Relaxed structures: Zr4FeCo

One point defect at a time was put into Zr4FeCo: Fe vacancy; Co-on-Fe antisite; Zr vacancy. The perfect cell has 24 atoms. Its lattice was held, and the atoms relaxed.

Zr4FeCo (I422), relaxed in r2SCAN+rVV10:
{"group": "I422", "cell": {"a": 6.243, "c": 5.646}, "sites": [["Co", "2b", 0, 0, 0.5], ["Fe", "2a", 0, 0, 0], ["Zr", "8j", 0.1784, 0.3216, 0.25]]}

A neutral Fe vacancy in Zr4FeCo (I422), 24-atom cell, relaxed in r2SCAN:
{"group": "I422", "cell": {"a": 8.854, "c": 11.341}, "sites": [["Co", "4c", 0, 0.5, 0], ["Co", "4e", 0, 0, 0.2497], ["Fe", "2b", 0, 0, 0.5], ["Fe", "4d", 0, 0.5, 0.25], ["Zr", "16k", 0.073, 0.2528, 0.8733], ["Zr", "16k", 0.0731, 0.25, 0.3754]]}

A neutral Fe vacancy in Zr4FeCo (I422), 24-atom cell, relaxed in PBEsol:
{"group": "I422", "cell": {"a": 8.784, "c": 11.128}, "sites": [["Co", "4c", 0, 0.5, 0], ["Co", "4e", 0, 0, 0.2513], ["Fe", "2b", 0, 0, 0.5], ["Fe", "4d", 0, 0.5, 0.25], ["Zr", "16k", 0.0749, 0.251, 0.8736], ["Zr", "16k", 0.0752, 0.2506, 0.3755]]}

A neutral Fe vacancy in Zr4FeCo (I422), 24-atom cell, relaxed in r2SCAN+rVV10:
{"group": "I422", "cell": {"a": 8.829, "c": 11.291}, "sites": [["Co", "4c", 0, 0.5, 0], ["Co", "4e", 0, 0, 0.2498], ["Fe", "2b", 0, 0, 0.5], ["Fe", "4d", 0, 0.5, 0.25], ["Zr", "16k", 0.0734, 0.2523, 0.8735], ["Zr", "16k", 0.0735, 0.2501, 0.3754]]}

A neutral Co-on-Fe antisite in Zr4FeCo (I422), 24-atom cell, relaxed in r2SCAN:
{"group": "I422", "cell": {"a": 8.854, "c": 11.341}, "sites": [["Co", "2a", 0, 0, 0], ["Co", "4c", 0, 0.5, 0], ["Co", "4e", 0, 0, 0.2466], ["Fe", "2b", 0, 0, 0.5], ["Fe", "4d", 0, 0.5, 0.25], ["Zr", "16k", 0.0714, 0.2496, 0.3747], ["Zr", "16k", 0.0722, 0.2516, 0.875]]}

A neutral Co-on-Fe antisite in Zr4FeCo (I422), 24-atom cell, relaxed in PBEsol:
{"group": "I422", "cell": {"a": 8.784, "c": 11.128}, "sites": [["Co", "2a", 0, 0, 0], ["Co", "4c", 0, 0.5, 0], ["Co", "4e", 0, 0, 0.2467], ["Fe", "2b", 0, 0, 0.5], ["Fe", "4d", 0, 0.5, 0.25], ["Zr", "16k", 0.0734, 0.2496, 0.3748], ["Zr", "16k", 0.0741, 0.2515, 0.8749]]}

A neutral Co-on-Fe antisite in Zr4FeCo (I422), 24-atom cell, relaxed in r2SCAN+rVV10:
{"group": "I422", "cell": {"a": 8.829, "c": 11.291}, "sites": [["Co", "2a", 0, 0, 0], ["Co", "4c", 0, 0.5, 0], ["Co", "4e", 0, 0, 0.2467], ["Fe", "2b", 0, 0, 0.5], ["Fe", "4d", 0, 0.5, 0.25], ["Zr", "16k", 0.0718, 0.2496, 0.3747], ["Zr", "16k", 0.0726, 0.2516, 0.875]]}

A neutral Zr vacancy in Zr4FeCo (I422), 24-atom cell, relaxed in r2SCAN:
23
Lattice="0 -6.2605 -5.6703 0 -6.2605 5.6703 -6.2605 0 5.6703" pbc="T T T"
Co -0.039 -6.207 -2.848
Zr -1.908 -7.347 -1.461
Zr -1.061 -4.2 -1.405
Fe -0.072 -12.473 0.024
Co -3.077 -9.43 0.013
Fe -0.039 -6.272 0.009
Co -3.138 -3.163 0
Zr -2.054 -11.445 1.418
Zr -1.145 -8.318 1.434
Zr -2.193 -5.324 1.418
Zr -5.188 -4.275 1.401
Zr -1.194 -2.099 1.425
Fe -3.082 -9.462 2.812
Co -0.033 -6.268 2.835
Fe -3.142 -3.169 2.826
Zr -5.03 -8.16 4.051
Zr -4.207 -11.299 4.184
Zr -1.07 -4.191 4.24
Zr -1.908 -7.337 4.321
Zr -4.217 -5.038 4.296
Zr -5.03 -1.9 4.455
Zr -4.313 -7.443 7.088
Zr -5.229 -4.324 7.08

A neutral Zr vacancy in Zr4FeCo (I422), 24-atom cell, relaxed in PBEsol:
23
Lattice="0 -6.2111 -5.5638 0 -6.2111 5.5638 -6.2111 0 5.5638" pbc="T T T"
Co -0.021 -6.157 -2.801
Zr -1.912 -7.279 -1.43
Zr -1.043 -4.16 -1.37
Fe -0.05 -12.374 0.029
Co -3.051 -9.337 0.019
Fe -0.038 -6.226 0.01
Co -3.11 -3.141 0
Zr -2.046 -11.363 1.391
Zr -1.114 -8.261 1.412
Zr -2.219 -5.325 1.391
Zr -5.155 -4.22 1.37
Zr -1.167 -2.093 1.403
Fe -3.057 -9.366 2.753
Co -0.035 -6.216 2.782
Fe -3.121 -3.143 2.772
Zr -5.001 -8.111 3.96
Zr -4.169 -11.226 4.103
Zr -1.909 -7.275 4.243
Zr -4.174 -5.018 4.212
Zr -1.054 -4.148 4.152
Zr -5.006 -1.895 4.385
Zr -5.199 -4.273 6.943
Zr -4.256 -7.362 6.955

A neutral Zr vacancy in Zr4FeCo (I422), 24-atom cell, relaxed in r2SCAN+rVV10:
23
Lattice="0 -6.2431 -5.6457 0 -6.2431 5.6457 -6.2431 0 5.6457" pbc="T T T"
Co -0.032 -6.19 -2.839
Zr -1.905 -7.326 -1.457
Zr -1.056 -4.187 -1.396
Fe -0.063 -12.439 0.028
Co -3.069 -9.396 0.016
Fe -0.039 -6.254 0.009
Co -3.129 -3.154 -0.001
Zr -2.049 -11.413 1.411
Zr -1.136 -8.296 1.428
Zr -2.21 -5.331 1.411
Zr -5.175 -4.258 1.395
Zr -1.185 -2.096 1.419
Fe -3.074 -9.428 2.794
Co -0.033 -6.25 2.823
Fe -3.133 -3.161 2.813
Zr -5.017 -8.139 4.029
Zr -4.196 -11.27 4.165
Zr -1.066 -4.178 4.219
Zr -1.906 -7.317 4.303
Zr -4.204 -5.027 4.28
Zr -5.017 -1.895 4.44
Zr -5.218 -4.307 7.049
Zr -4.294 -7.416 7.057
